Relaxed structures from a DFT study of H on P's site in InP (F-43m)

They can include metastable forms and reference structures, such as a clean host or a free molecule. Learned potentials proposed many of the starting structures, and made any amorphous part.

A periodic cell (HIn64P63, charge +2), relaxed in r2SCAN+rVV10:
128
Lattice="-11.7714 0 11.7714 0 11.7714 11.7714 -11.7714 11.7714 0" pbc="T T T"
In -2.956 0.029 2.943
In -2.935 5.874 2.955
In -5.849 8.773 2.963
In -8.534 11.473 3.239
P -13.144 13.256 4.317
P -4.406 4.393 4.407
P -7.352 7.326 4.421
P -10.335 10.255 4.444
In -5.885 0.009 5.889
In -5.876 5.853 5.898
In -0.015 5.877 5.877
In -14.714 8.839 5.886
In -8.81 8.772 5.926
In -2.948 8.807 5.886
In -5.861 11.748 5.914
In -11.771 11.8 5.9
In -14.679 14.705 5.853
In -8.845 14.726 5.925
P -13.244 10.317 7.345
P -7.367 4.394 7.367
P -10.313 7.335 7.376
P -4.416 7.338 7.358
P -7.358 10.288 7.362
P -10.293 13.237 7.372
P -16.186 13.254 7.36
P -13.235 16.167 7.35
In -8.831 0.029 8.817
In -14.72 5.899 8.825
In -8.818 5.874 8.839
In -17.659 8.839 8.83
In -5.887 8.807 8.828
In -0.022 8.776 8.789
In -11.771 8.852 8.821
In -2.976 11.749 8.798
In -14.716 11.779 8.829
In -8.824 11.762 8.841
In -11.774 14.709 8.839
In -5.894 14.713 8.834
In -14.727 17.627 8.818
In -8.83 17.649 8.833
In -17.693 14.706 8.865
P -10.342 4.421 10.311
P -13.265 7.394 10.28
P -7.365 7.351 10.308
P -16.201 10.318 10.301
P -10.3 10.299 10.303
P -4.42 10.289 10.299
P -13.242 13.236 10.303
P -7.356 13.238 10.298
P -16.196 16.167 10.311
P -10.294 16.174 10.298
P -13.25 19.101 10.295
P -19.228 13.256 10.4
In -0.296 11.478 11.478
In -11.796 5.946 11.75
In -5.896 5.876 11.761
In -8.832 8.832 11.775
In -2.983 8.776 11.752
In -14.725 8.852 11.774
In -17.645 11.8 11.773
In -11.772 11.77 11.774
In -5.898 11.762 11.766
In -14.707 14.709 11.771
In -8.832 14.702 11.773
In -2.984 14.724 11.784
In -11.783 17.623 11.761
In -5.892 17.648 11.771
In -8.845 20.535 11.785
In -8.913 3.031 11.856
P -13.235 4.421 13.203
P -16.17 7.335 13.232
P -10.302 7.359 13.245
P -19.103 10.255 13.209
P -13.243 10.299 13.246
P -7.36 10.299 13.243
P -10.302 13.236 13.244
P -4.428 13.236 13.236
H -22.073 14.105 13.246
P -7.355 16.172 13.237
P -10.301 19.077 13.243
P -16.174 13.237 13.251
P -19.141 16.195 13.285
P -13.247 16.174 13.25
P -16.204 19.109 13.257
P -13.269 22.028 13.278
In -11.687 3.029 14.629
In -8.807 5.949 14.74
In -11.771 8.833 14.714
In -5.877 8.855 14.715
In -14.706 11.762 14.721
In -8.832 11.771 14.714
In -17.62 14.725 14.702
In -11.772 14.703 14.713
In -5.895 14.708 14.716
In -14.711 17.649 14.716
In -8.82 17.621 14.725
In -11.758 20.535 14.702
P -13.239 7.352 16.18
P -16.186 10.289 16.187
P -10.303 10.3 16.185
P -13.248 13.238 16.189
P -7.359 13.235 16.186
P -19.104 13.281 16.213
P -22.034 16.195 16.176
P -16.187 16.191 16.197
P -10.308 16.173 16.19
P -13.249 19.125 16.193
P -19.108 19.168 16.209
P -16.171 22.091 16.189
In -11.78 11.762 17.647
In -8.828 14.708 17.649
In -8.831 8.854 17.668
In -14.711 14.714 17.651
In -11.773 17.648 17.654
In -17.654 17.672 17.663
P -13.247 10.289 19.125
P -10.309 13.236 19.116
P -16.189 13.252 19.127
P -19.12 16.191 19.129
P -13.256 16.19 19.128
P -22.061 19.109 19.112
P -16.186 19.144 19.13
P -19.128 22.09 19.145
In -11.76 14.724 20.561
P -13.273 13.281 22.043
P -22.039 22.028 22.046
P -16.189 16.19 22.061
P -19.124 19.125 22.066

A periodic cell (HIn64P63), relaxed in r2SCAN+rVV10:
128
Lattice="-11.7714 0 11.7714 0 11.7714 11.7714 -11.7714 11.7714 0" pbc="T T T"
In -5.874 2.943 2.94
In -8.919 11.554 2.852
In -5.863 8.79 2.953
In -14.658 11.832 2.963
P -13.043 13.359 4.214
P -4.392 4.412 4.405
P -7.346 7.33 4.425
P -10.344 10.229 4.453
In -11.79 11.83 5.825
In -14.627 14.7 5.801
In -8.832 2.943 5.898
In -5.869 5.857 5.903
In -14.717 8.84 5.884
In -8.818 8.791 5.908
In -17.64 11.802 5.904
P -7.362 10.307 7.346
P -13.25 10.353 7.318
P -10.301 13.25 7.332
P -13.233 16.186 7.336
P -7.367 4.412 7.38
P -10.315 7.346 7.373
P -4.413 7.361 7.359
P -16.187 13.309 7.356
In -14.716 5.897 8.827
In -2.956 5.861 8.816
In -17.659 8.84 8.826
In -5.877 8.848 8.823
In -11.779 8.879 8.796
In -14.735 11.8 8.808
In -8.835 11.784 8.815
In -11.77 14.714 8.815
In -11.779 20.571 8.813
In -11.753 2.945 8.879
In -8.829 5.889 8.855
In -20.58 11.832 8.886
In -17.742 14.7 8.915
P -10.319 4.454 10.331
P -13.279 7.434 10.264
P -7.356 7.386 10.298
P -10.303 10.32 10.293
P -4.401 10.31 10.308
P -16.224 10.353 10.293
P -7.352 13.244 10.29
P -13.252 13.255 10.291
P -16.206 16.186 10.31
P -10.298 16.18 10.29
P -13.25 19.107 10.293
P -19.33 13.361 10.5
In -11.814 5.965 11.729
In -8.799 20.524 11.745
In -14.664 2.944 11.789
In -5.913 5.891 11.772
In -8.834 8.85 11.774
In -14.747 8.879 11.764
In -17.718 11.83 11.752
In -11.778 11.789 11.764
In -5.877 11.786 11.775
In -14.727 14.714 11.773
In -8.825 14.713 11.765
In -11.775 17.641 11.768
In -14.73 20.571 11.764
In -11.678 23.34 11.865
In -9.211 2.991 12.142
P -13.213 4.455 13.223
P -16.17 7.346 13.228
P -10.303 7.378 13.24
P -19.09 10.229 13.199
P -13.25 10.32 13.239
P -7.354 10.321 13.242
P -16.21 13.25 13.241
P -10.302 13.252 13.241
P -4.392 13.25 13.241
P -13.253 16.18 13.245
P -7.349 16.18 13.238
P -10.299 19.106 13.243
H -22.063 11.871 13.251
P -19.167 16.224 13.254
P -16.202 19.124 13.255
P -13.272 22.01 13.292
In -11.402 2.991 14.333
In -14.688 5.889 14.713
In -11.769 8.85 14.708
In -5.858 8.88 14.719
In -14.728 11.784 14.708
In -8.825 11.79 14.719
In -17.717 14.712 14.689
In -11.778 14.713 14.719
In -14.748 17.626 14.719
In -8.825 17.64 14.718
In -11.798 20.523 14.744
In -8.793 5.962 14.75
P -19.26 13.187 16.054
P -22.06 16.224 16.148
P -13.245 7.386 16.186
P -16.196 10.307 16.181
P -10.301 10.321 16.189
P -13.252 13.244 16.191
P -7.351 13.256 16.193
P -16.226 16.153 16.187
P -10.304 16.18 16.194
P -13.276 19.075 16.215
P -19.1 19.205 16.214
P -16.151 22.125 16.19
In -11.771 5.891 17.63
In -17.712 11.784 17.602
In -20.625 14.712 17.597
In -14.72 8.848 17.666
In -8.825 8.88 17.685
In -11.768 11.787 17.667
In -14.731 14.707 17.665
In -11.781 17.625 17.687
In -17.663 17.668 17.651
P -13.235 10.31 19.141
P -16.187 13.207 19.127
P -19.127 16.152 19.087
P -22.06 19.124 19.113
P -16.19 19.137 19.125
P -10.302 13.25 19.151
P -13.254 16.152 19.161
P -19.125 22.125 19.163
In -17.65 14.707 20.583
In -20.595 17.626 20.566
In -14.661 11.787 20.653
P -19.1 19.075 22.038
P -22.023 22.01 22.042
P -16.154 16.153 22.06
P -13.114 13.193 22.2
In -17.628 17.625 23.533

A periodic cell (HIn64P63, charge -2), relaxed in r2SCAN+rVV10:
128
Lattice="-11.7714 0 11.7714 0 11.7714 11.7714 -11.7714 11.7714 0" pbc="T T T"
In -5.857 2.932 2.937
In -8.829 5.894 2.941
In -11.792 8.868 2.922
In -14.617 11.779 2.927
In -9.191 11.978 2.991
P -13.089 13.286 4.3
P -4.374 4.394 4.405
P -7.34 7.339 4.423
P -10.335 10.236 4.491
In -14.64 14.657 5.818
In -5.864 5.849 5.878
In -14.708 8.834 5.891
In -8.822 8.804 5.9
In -2.946 8.808 5.873
In -17.62 11.772 5.878
In -11.805 11.765 5.883
In -5.895 11.778 5.884
In -11.756 17.623 5.873
P -13.242 16.159 7.348
P -7.352 4.4 7.362
P -4.411 7.335 7.358
P -10.312 7.351 7.364
P -13.265 10.31 7.391
P -7.345 10.284 7.368
P -10.293 13.238 7.353
P -16.185 13.268 7.358
In -11.783 2.971 8.819
In -14.707 5.891 8.839
In -8.834 5.88 8.825
In -17.66 8.836 8.842
In -11.779 8.826 8.84
In -5.876 8.812 8.841
In -20.57 11.772 8.838
In -14.755 11.777 8.849
In -8.825 11.77 8.824
In -11.763 14.701 8.827
In -14.732 17.609 8.829
In -11.775 20.553 8.801
In -17.733 14.66 8.889
In -8.81 17.669 8.858
P -10.328 4.456 10.264
P -7.355 7.341 10.305
P -13.261 7.374 10.327
P -16.238 10.332 10.342
P -10.296 10.3 10.308
P -4.396 10.288 10.299
P -13.251 13.242 10.308
P -7.343 13.235 10.306
P -16.221 16.159 10.307
P -10.296 16.18 10.308
P -13.258 19.1 10.288
P -19.281 13.296 10.416
In -23.264 11.87 11.736
In -14.605 2.951 11.827
In -17.623 5.888 11.786
In -11.8 5.86 11.783
In -14.749 8.841 11.786
In -8.827 8.815 11.779
In -20.579 8.883 11.811
In -17.768 11.786 11.808
In -11.778 11.767 11.777
In -5.854 11.773 11.777
In -14.739 14.703 11.783
In -8.815 14.712 11.777
In -17.737 17.575 11.805
In -11.77 17.661 11.776
In -14.687 20.604 11.786
In -9.387 2.724 11.95
P -10.291 7.341 13.248
P -7.341 10.297 13.24
H -22.088 11.83 13.188
P -16.221 13.24 13.249
P -10.297 13.239 13.248
P -4.374 13.237 13.245
P -19.284 16.063 13.165
P -13.253 16.183 13.243
P -16.206 19.102 13.212
P -10.301 19.138 13.244
P -13.17 22.132 13.151
P -13.051 4.28 13.341
P -16.167 7.345 13.289
P -13.249 10.298 13.256
P -7.343 16.185 13.25
P -19.247 10.408 13.361
In -22.927 14.43 14.542
In -14.622 5.806 14.678
In -11.761 8.814 14.713
In -17.704 8.865 14.697
In -14.739 11.775 14.714
In -8.815 11.766 14.717
In -17.747 14.718 14.688
In -11.78 14.713 14.717
In -20.557 17.634 14.715
In -14.741 17.654 14.713
In -17.62 20.606 14.711
P -13.232 7.337 16.185
P -16.195 10.289 16.191
P -10.294 10.296 16.188
P -19.155 13.221 16.193
P -13.251 13.236 16.189
P -7.343 13.241 16.184
P -22.018 16.2 16.213
P -16.227 16.173 16.163
P -10.301 16.184 16.184
P -19.101 19.142 16.178
P -13.257 19.134 16.164
P -16.138 22.092 16.162
In -14.744 14.715 17.641
In -11.782 17.669 17.645
In -11.769 11.768 17.664
In -20.556 14.738 17.681
In -8.829 14.707 17.66
In -17.653 17.661 17.666
In -20.587 20.593 17.659
P -13.246 10.279 19.121
P -16.171 13.226 19.145
P -10.3 13.239 19.133
P -13.267 16.191 19.1
P -22.055 19.098 19.115
P -16.183 19.136 19.14
P -19.106 22.079 19.112
P -19.089 16.193 19.181
In -14.675 11.773 20.625
In -17.61 14.715 20.638
P -22.039 21.995 21.984
P -13.184 13.227 22.09
P -16.127 16.173 22.118
P -19.115 19.141 22.113

A periodic cell (HIn64P63, charge -1, atomic moments summing to 0.5 μB), relaxed in r2SCAN+rVV10:
128
Lattice="-11.7714 0 11.7714 0 11.7714 11.7714 -11.7714 11.7714 0" pbc="T T T"
In -8.951 11.737 2.835
In -5.876 8.796 2.946
In -14.641 11.798 2.931
P -13.039 13.326 4.208
P -4.388 4.398 4.404
P -7.342 7.322 4.429
P -10.294 10.247 4.431
In -11.767 11.798 5.813
In -14.619 14.675 5.789
In -5.87 5.843 5.9
In -14.713 8.841 5.878
In -8.824 8.793 5.898
In -2.947 8.832 5.888
In -17.64 11.791 5.9
P -13.244 10.347 7.321
P -7.358 10.293 7.348
P -10.298 13.242 7.33
P -13.235 16.171 7.33
P -7.367 4.398 7.382
P -10.309 7.34 7.376
P -4.415 7.346 7.356
P -16.187 13.297 7.355
In -14.719 5.897 8.824
In -17.664 8.842 8.83
In -5.882 8.831 8.825
In -11.778 8.866 8.797
In -14.735 11.789 8.809
In -8.829 11.777 8.81
In -11.766 14.706 8.812
In -14.73 17.617 8.813
In -11.775 20.572 8.821
In -11.777 2.942 8.866
In -8.84 5.869 8.859
In -20.609 11.797 8.899
In -17.753 14.675 8.923
P -10.323 4.425 10.331
P -13.273 7.419 10.271
P -7.36 7.366 10.299
P -16.223 10.347 10.3
P -10.301 10.313 10.291
P -4.405 10.294 10.299
P -13.252 13.249 10.291
P -7.351 13.241 10.29
P -16.213 16.171 10.308
P -10.3 16.179 10.29
P -13.258 19.097 10.285
P -19.336 13.327 10.502
In -11.813 5.936 11.733
In -14.673 2.942 11.768
In -5.921 5.869 11.78
In -8.834 8.838 11.771
In -14.747 8.866 11.765
In -17.733 11.797 11.778
In -11.779 11.78 11.764
In -5.871 11.778 11.768
In -14.731 14.706 11.776
In -8.824 14.712 11.763
In -11.774 17.648 11.768
In -14.719 20.575 11.768
In -8.818 20.579 11.762
In -23.409 11.767 11.889
In -9.235 2.93 12.153
P -13.205 4.419 13.226
P -16.167 7.34 13.236
P -10.304 7.367 13.238
P -13.252 10.313 13.241
P -7.354 10.314 13.238
P -16.213 13.242 13.244
P -10.303 13.247 13.239
P -4.391 13.242 13.237
P -13.252 16.179 13.242
P -7.351 16.179 13.239
P -16.206 19.116 13.244
P -10.3 19.113 13.242
P -13.241 22.035 13.228
P -19.12 10.254 13.255
H -22.049 11.976 13.261
P -19.174 16.191 13.25
In -23.146 14.703 14.324
In -14.681 5.867 14.702
In -11.771 8.838 14.708
In -5.858 8.867 14.714
In -14.733 11.777 14.713
In -8.825 11.781 14.716
In -17.705 14.714 14.707
In -11.78 14.712 14.718
In -5.871 14.706 14.705
In -14.734 17.645 14.717
In -8.827 17.647 14.715
In -20.568 17.708 14.744
In -11.783 20.579 14.721
P -19.194 13.2 16.12
P -22.057 16.199 16.149
P -13.244 7.366 16.183
P -16.196 10.293 16.185
P -10.304 10.314 16.188
P -13.253 13.241 16.191
P -7.352 13.25 16.19
P -16.21 16.172 16.184
P -10.303 16.178 16.191
P -13.256 19.107 16.193
P -19.106 19.19 16.206
P -16.152 22.12 16.18
In -11.764 5.872 17.625
In -17.689 11.782 17.625
In -20.604 14.714 17.611
In -8.827 8.866 17.682
In -11.775 11.778 17.671
In -14.729 14.714 17.662
In -8.837 14.706 17.67
In -11.78 17.644 17.67
In -17.66 17.669 17.654
P -13.244 10.294 19.136
P -16.191 13.223 19.124
P -19.128 16.172 19.106
P -13.252 16.172 19.142
P -22.067 19.116 19.108
P -16.189 19.145 19.125
P -10.306 13.242 19.151
P -19.132 22.12 19.158
In -14.691 11.783 20.623
In -17.65 14.715 20.587
In -20.596 17.645 20.581
P -13.186 13.2 22.127
P -16.169 16.172 22.065
P -19.119 19.107 22.059
P -22.08 22.027 22.064
In -17.642 17.644 23.535

A periodic cell (HIn64P63, charge +1, atomic moments summing to 0.5 μB), relaxed in r2SCAN+rVV10:
128
Lattice="-11.7714 0 11.7714 0 11.7714 11.7714 -11.7714 11.7714 0" pbc="T T T"
In -8.83 5.89 2.94
In -2.952 5.885 2.948
In -11.749 8.862 2.933
In -5.914 8.851 2.95
In -8.929 11.88 2.985
In -0.129 3.071 3.184
P -4.415 4.407 4.418
P -7.359 7.354 4.419
P -10.296 10.293 4.447
P -13.269 13.195 4.47
In -5.888 5.881 5.889
In -14.705 8.833 5.877
In -8.812 8.82 5.905
In -2.95 8.817 5.885
In -11.749 11.745 5.934
In -5.878 11.754 5.904
In -14.744 14.722 5.929
In -8.794 14.703 5.94
In -11.783 17.678 5.926
P -7.364 4.405 7.355
P -4.418 7.349 7.365
P -10.305 7.354 7.361
P -13.252 10.291 7.378
P -7.348 10.29 7.381
P -16.203 13.227 7.375
P -10.296 13.246 7.382
P -13.248 16.188 7.38
In -5.896 2.944 8.836
In -8.822 5.886 8.82
In -17.65 8.829 8.821
In -11.77 8.821 8.839
In -0.009 8.831 8.828
In -14.717 11.768 8.845
In -8.822 11.767 8.843
In -2.953 11.759 8.812
In -11.77 14.716 8.849
In -8.822 17.669 8.847
In -5.878 8.812 8.851
In -14.727 17.66 8.852
P -10.349 4.428 10.258
P -7.363 7.341 10.314
P -13.25 7.351 10.304
P -16.192 10.295 10.308
P -10.301 10.297 10.304
P -4.406 10.304 10.311
P -19.126 13.188 10.279
P -13.244 13.24 10.308
P -7.354 13.251 10.302
P -16.197 16.174 10.316
P -10.295 16.194 10.306
P -13.239 19.136 10.311
In -11.685 0.097 11.632
In -8.923 2.86 11.63
In -17.657 5.894 11.773
In -11.767 5.899 11.773
In -20.579 8.839 11.795
In -14.717 8.825 11.776
In -8.829 8.831 11.772
In -17.66 11.746 11.798
In -11.771 11.768 11.777
In -5.893 11.772 11.769
In -14.712 14.707 11.782
In -8.827 14.718 11.774
In -2.965 14.709 11.769
In -17.698 17.61 11.787
In -11.764 17.661 11.778
In -14.671 20.642 11.781
H -22.123 13.296 12.111
P -13.213 4.38 13.241
P -10.304 7.362 13.243
P -13.247 10.298 13.242
P -7.355 10.298 13.24
P -16.19 13.239 13.246
P -10.3 13.246 13.239
P -4.425 13.249 13.241
P -19.235 16.069 13.212
P -13.242 16.191 13.239
P -7.357 16.194 13.241
P -16.185 19.13 13.215
P -10.296 19.14 13.243
P -13.131 22.182 13.202
P -16.195 7.367 13.252
P -19.19 10.363 13.289
In -8.825 5.879 14.681
In -11.778 8.832 14.716
In -5.875 8.825 14.699
In -14.716 11.768 14.715
In -8.831 11.771 14.705
In -2.935 11.773 14.676
In -17.669 14.703 14.712
In -11.772 14.717 14.708
In -5.897 14.719 14.714
In -14.711 17.672 14.699
P -13.241 7.349 16.186
P -16.187 10.297 16.188
P -10.3 10.3 16.177
P -13.244 13.244 16.176
P -7.361 13.241 16.178
P -19.115 13.252 16.219
P -22.021 16.209 16.238
P -16.196 16.199 16.154
P -10.3 16.19 16.177
P -19.121 19.112 16.158
P -13.237 19.158 16.153
P -16.164 22.073 16.159
In -8.824 8.817 17.626
In -11.774 11.771 17.645
In -5.872 11.771 17.629
In -14.726 14.72 17.625
In -8.835 14.712 17.645
In -11.768 17.681 17.626
In -17.649 17.66 17.65
P -13.243 10.298 19.119
P -10.304 13.243 19.115
P -16.182 13.258 19.126
P -19.112 16.21 19.149
P -13.262 16.215 19.077
P -22.056 19.145 19.137
P -16.18 19.138 19.116
P -19.106 22.052 19.085
In -8.81 11.747 20.537
In -11.801 14.739 20.532
In -17.65 14.721 20.61
In -14.713 17.662 20.586
P -13.263 13.287 22.029
P -22.026 22.064 22.045
P -16.178 16.203 22.074
P -19.121 19.148 22.079

A periodic cell (HIn27P26, charge +2), relaxed in r2SCAN+rVV10:
54
Lattice="-8.8286 0 8.8286 0 8.8286 8.8286 -8.8286 8.8286 0" pbc="T T T"
In -6.045 8.858 2.814
In -3.032 5.917 2.945
In -0.298 3.2 3.19
P -4.46 4.391 4.402
P -7.417 7.365 4.369
P -10.352 10.247 4.43
In -5.912 5.922 5.828
In -3.04 8.802 5.819
In -2.977 2.96 5.884
In -0.056 5.897 5.892
In -8.849 8.797 5.905
In -5.916 11.719 5.885
P -7.434 4.426 7.308
P -10.348 7.331 7.339
P -13.26 10.248 7.339
P -4.459 7.345 7.353
P -7.401 10.283 7.351
P -10.329 13.234 7.365
In -5.666 3.201 8.567
In -0.218 8.6 8.646
In -8.864 5.907 8.819
In -2.966 5.904 8.812
In -11.782 8.798 8.838
In -5.936 8.819 8.812
In -3.013 11.733 8.813
In -8.863 11.753 8.822
In -5.901 14.647 8.835
P -10.38 4.425 10.247
P -13.319 7.364 10.267
P -7.403 7.353 10.284
P -10.334 10.283 10.285
P -4.471 10.28 10.285
P -7.397 13.212 10.293
P -13.252 13.254 10.343
P -10.336 16.156 10.366
H -15.976 9.769 10.539
In -5.937 5.927 11.754
In -8.876 8.819 11.752
In -3.03 8.835 11.76
In -11.798 11.719 11.772
In -5.929 11.756 11.758
In -8.85 14.649 11.791
P -10.338 7.344 13.226
P -13.356 10.268 13.158
P -7.403 10.282 13.216
P -10.353 13.206 13.241
P -13.278 16.17 13.246
P -16.179 13.252 13.263
In -5.936 8.836 14.665
In -8.87 11.735 14.676
In -11.812 14.691 14.702
P -10.363 10.289 16.151
P -13.276 13.207 16.158
P -16.161 16.153 16.182

A periodic cell (HIn64P63), relaxed in r2SCAN+rVV10:
128
Lattice="-11.7714 0 11.7714 0 11.7714 11.7714 -11.7714 11.7714 0" pbc="T T T"
In -8.836 5.905 2.934
In -11.787 8.896 2.893
In -11.689 14.642 3.091
In -8.884 11.86 3.185
P -4.398 4.401 4.404
P -7.357 7.362 4.415
P -13.245 13.187 4.443
P -10.325 10.252 4.491
In -5.87 5.888 5.871
In -8.808 8.802 5.931
In -2.941 8.812 5.877
In -5.842 11.753 5.947
In -14.713 14.716 5.898
In -11.773 17.661 5.909
In -11.781 11.737 5.952
In -8.792 14.73 5.957
P -7.356 4.417 7.329
P -10.315 7.344 7.369
P -4.411 7.351 7.361
P -13.278 10.28 7.396
P -7.341 10.284 7.396
P -16.2 13.23 7.352
P -10.295 13.238 7.377
P -13.246 16.184 7.374
In -5.916 2.944 8.824
In -8.828 5.867 8.823
In -11.784 8.812 8.85
In -8.824 11.766 8.848
In -11.77 14.715 8.843
In -5.867 8.807 8.867
In -14.743 11.772 8.855
In -14.723 17.663 8.851
P -10.335 4.409 10.254
P -13.268 7.348 10.321
P -7.37 7.332 10.308
P -16.231 10.31 10.324
P -10.308 10.294 10.306
P -4.395 10.308 10.308
P -19.18 13.235 10.273
P -13.25 13.242 10.305
P -7.354 13.25 10.308
P -16.204 16.168 10.298
P -10.301 16.195 10.306
P -13.233 19.144 10.298
In -11.438 0.411 11.731
In -9.223 2.613 11.714
In -14.691 2.943 11.759
In -17.665 5.918 11.779
In -11.772 5.863 11.76
In -14.741 8.835 11.776
In -8.836 8.82 11.77
In -20.635 8.898 11.778
In -17.712 11.805 11.778
In -11.779 11.771 11.774
In -5.881 11.775 11.77
In -14.723 14.714 11.774
In -8.83 14.724 11.775
In -17.74 17.566 11.784
In -11.772 17.671 11.773
In -14.628 20.681 11.788
P -19.334 15.986 13.132
P -13.055 22.273 13.136
P -10.309 7.342 13.235
P -13.256 10.298 13.24
P -7.36 10.297 13.233
P -16.205 13.249 13.242
P -10.307 13.248 13.237
P -4.406 13.252 13.233
P -13.255 16.199 13.237
P -7.358 16.201 13.239
P -16.192 19.127 13.185
P -10.306 19.153 13.24
P -13.141 4.312 13.274
P -16.2 7.373 13.277
P -19.255 10.435 13.296
In -2.904 11.756 14.649
H -21.951 13.215 14.58
In -8.814 5.838 14.652
In -14.679 5.852 14.703
In -11.776 8.824 14.702
In -5.88 8.814 14.686
In -17.716 8.894 14.714
In -14.729 11.777 14.708
In -8.832 11.772 14.699
In -17.717 14.733 14.669
In -11.782 14.726 14.701
In -5.886 14.719 14.7
In -14.735 17.68 14.695
P -16.225 16.197 16.141
P -19.137 19.102 16.136
P -13.252 19.174 16.137
P -16.165 22.074 16.131
P -13.231 7.338 16.18
P -16.186 10.3 16.193
P -10.31 10.302 16.166
P -13.255 13.25 16.168
P -7.363 13.251 16.165
P -22.018 16.195 16.229
P -10.308 16.199 16.167
P -19.054 13.277 16.287
In -8.833 8.811 17.61
In -11.777 11.783 17.639
In -5.873 11.771 17.607
In -14.75 14.726 17.613
In -8.842 14.72 17.638
In -17.666 17.668 17.643
In -11.783 17.697 17.609
In -14.725 20.61 17.64
P -13.247 10.3 19.105
P -10.316 13.258 19.111
P -13.288 16.233 19.054
P -22.063 19.145 19.132
P -16.2 19.144 19.115
P -19.114 22.053 19.061
P -16.166 13.262 19.151
P -19.108 16.224 19.175
In -8.813 11.745 20.53
In -11.831 14.767 20.526
In -11.773 8.862 20.602
In -14.694 11.771 20.601
In -17.64 14.728 20.627
In -20.6 17.693 20.63
In -14.73 17.674 20.586
In -17.672 20.616 20.589
P -13.24 13.274 22.028
P -16.177 16.214 22.096
P -19.14 19.181 22.101
P -22.075 22.126 22.05

A periodic cell (HIn27P26), relaxed in r2SCAN+rVV10:
54
Lattice="-8.8286 0 8.8286 0 8.8286 8.8286 -8.8286 8.8286 0" pbc="T T T"
In -0.062 2.922 2.872
In -8.825 5.976 2.9
In -2.943 5.893 2.956
In -5.754 8.872 3.119
P -4.407 4.394 4.409
P -7.318 7.352 4.435
P -10.301 10.251 4.384
In -5.856 5.873 5.899
In -8.809 8.817 5.887
In -11.775 11.774 5.894
In -8.808 14.711 5.909
In -2.855 8.772 5.968
P -7.407 4.419 7.312
P -10.337 7.371 7.33
P -13.289 10.263 7.348
P -4.398 7.331 7.388
P -7.355 10.296 7.358
P -10.29 13.222 7.367
In -6.138 2.776 8.792
In -8.853 5.909 8.784
In -14.744 5.964 8.831
In -11.784 8.836 8.836
In -5.891 8.823 8.826
In -8.815 11.771 8.844
In -8.623 0.44 8.917
In -11.754 14.701 8.859
P -10.329 4.421 10.246
P -13.347 13.113 10.231
P -10.211 16.312 10.215
P -7.375 7.342 10.281
P -13.251 7.388 10.338
P -10.305 10.298 10.299
P -4.428 10.316 10.278
P -7.36 13.275 10.294
H -15.502 10.205 11.192
In -5.906 5.829 11.714
In -2.958 8.808 11.71
In -8.83 8.831 11.762
In -11.798 11.774 11.762
In -5.904 11.787 11.752
P -10.269 7.33 13.248
P -7.375 10.316 13.225
P -16.19 13.171 13.201
P -10.325 13.313 13.162
P -13.276 16.163 13.169
P -13.094 10.299 13.386
In -8.892 11.824 14.635
In -5.907 8.803 14.662
In -14.693 11.76 14.718
In -11.801 14.737 14.672
P -10.301 10.361 16.164
P -13.289 13.31 16.173
P -16.224 16.276 16.219
In -11.825 11.801 17.595

A periodic cell (HIn27P26, charge -2), relaxed in r2SCAN+rVV10:
54
Lattice="-8.8286 0 8.8286 0 8.8286 8.8286 -8.8286 8.8286 0" pbc="T T T"
In -6.335 9.056 2.806
In -5.857 2.91 2.97
In -8.802 5.868 3.012
In -11.638 8.881 2.99
P -4.377 4.378 4.432
P -10.111 10.391 4.351
P -7.351 7.314 4.492
In -8.842 14.624 5.827
In -8.836 2.92 5.919
In -11.736 5.885 5.944
In -5.863 5.86 5.893
In -8.842 8.809 5.904
In -11.764 11.703 5.911
In -14.675 8.838 5.971
P -7.38 4.44 7.344
P -4.385 7.33 7.371
P -10.331 7.399 7.442
P -7.325 10.279 7.384
P -10.288 13.195 7.377
P -13.378 10.393 7.534
In -11.636 2.924 8.89
In -14.652 5.88 8.883
In -8.857 5.867 8.86
In -11.876 8.839 8.899
In -5.853 8.809 8.858
In -8.809 11.741 8.864
In -11.735 14.707 8.858
In -6.291 2.992 9.14
H -16.382 10.005 9.163
P -7.322 7.327 10.335
P -10.309 10.282 10.34
P -4.354 10.275 10.326
P -13.233 13.247 10.309
P -7.335 13.216 10.336
P -10.223 16.184 10.312
P -10.134 4.302 10.419
P -13.34 7.418 10.42
In -16.99 11.604 11.493
In -11.766 5.846 11.709
In -8.817 8.802 11.791
In -11.828 11.744 11.816
In -14.616 14.748 11.843
P -10.311 7.315 13.237
P -13.315 10.225 13.208
P -7.339 10.267 13.279
P -16.078 13.226 13.278
P -10.316 13.209 13.265
P -13.148 16.249 13.299
In -11.806 8.835 14.671
In -14.622 11.755 14.761
P -16.144 16.028 16.112
P -10.289 10.215 16.176
P -13.16 13.207 16.269
In -17.557 17.545 17.566

A periodic cell (HIn27P26, charge -1, atomic moments summing to 0.5 μB), relaxed in r2SCAN+rVV10:
54
Lattice="-8.8286 0 8.8286 0 8.8286 8.8286 -8.8286 8.8286 0" pbc="T T T"
In -5.864 2.939 2.945
In -8.806 5.922 2.955
In -11.675 8.885 2.953
P -4.382 4.4 4.412
P -10.163 10.351 4.385
P -7.358 7.365 4.452
In -11.742 5.905 5.918
In -5.864 5.892 5.869
In -0.014 5.861 5.853
In -14.684 8.844 5.904
In -8.833 8.815 5.928
In -11.746 11.761 5.894
P -7.388 4.441 7.319
P -4.403 7.35 7.36
P -10.312 7.376 7.431
P -7.327 10.311 7.376
P -10.287 13.237 7.374
P -13.313 10.345 7.453
In -5.86 8.84 8.84
In -8.804 11.777 8.847
In -11.743 14.741 8.841
In -11.67 2.946 8.86
In -6.122 2.947 8.948
In -14.674 5.921 8.867
In -8.828 5.873 8.866
In -11.819 8.844 8.885
H -7.713 1.426 9.023
P -7.324 7.359 10.318
P -10.294 10.316 10.323
P -4.37 10.303 10.307
P -13.259 13.25 10.288
P -7.338 13.25 10.317
P -10.218 16.252 10.265
P -10.112 4.278 10.389
P -13.326 7.451 10.387
In -11.744 5.855 11.716
In -15.057 9.119 11.691
In -17.107 11.55 11.652
In -8.815 8.834 11.773
In -11.799 11.786 11.785
In -14.646 14.762 11.812
P -10.301 7.34 13.218
P -13.287 10.305 13.217
P -10.307 13.269 13.225
P -7.342 10.3 13.251
P -16.096 13.273 13.284
P -13.161 16.243 13.261
In -11.832 8.816 14.638
In -8.853 11.778 14.694
In -14.638 11.805 14.768
P -10.358 10.274 16.09
P -16.15 16.124 16.133
P -13.172 13.26 16.257
In -8.773 8.859 17.502
